Relaxed structures: InSb

In InSb, a fraction x of the Sb atoms was replaced by As. Every composition used one cell of 8 atoms with 4 of these sites, and the atoms and the lattice relaxed.

In4Sb3As (I-42m), unstable to distortion according to a learned potential, relaxed in PBE (VASP):
{"group": "I-42m", "cell": {"a": 8.235, "c": 6.394}, "sites": [["As", "2a", 0, 0, 0], ["In", "8i", 0.2399, 0.2399, 0.8932], ["Sb", "2b", 0, 0, 0.5], ["Sb", "4d", 0, 0.5, 0.25]]}

In2SbAs (I-42d), unstable to distortion according to a learned potential, relaxed in PBE (VASP):
{"group": "I-42d", "cell": {"a": 8.094, "c": 6.315}, "sites": [["As", "4a", 0, 0, 0], ["In", "8d", 0.2293, 0.75, 0.125], ["Sb", "4b", 0, 0, 0.5]]}

In4SbAs3 (I-42m), unstable to distortion according to a learned potential, relaxed in PBE (VASP):
{"group": "I-42m", "cell": {"a": 7.925, "c": 6.296}, "sites": [["As", "2a", 0, 0, 0], ["As", "4d", 0, 0.5, 0.25], ["In", "8i", 0.2393, 0.2393, 0.8547], ["Sb", "2b", 0, 0, 0.5]]}

InAs (I-4m2), relaxed in PBE (VASP):
{"group": "I-4m2", "cell": {"a": 5.5, "c": 3.103}, "sites": [["As", "2a", 0, 0, 0], ["In", "2d", 0, 0.5, 0.75]]}
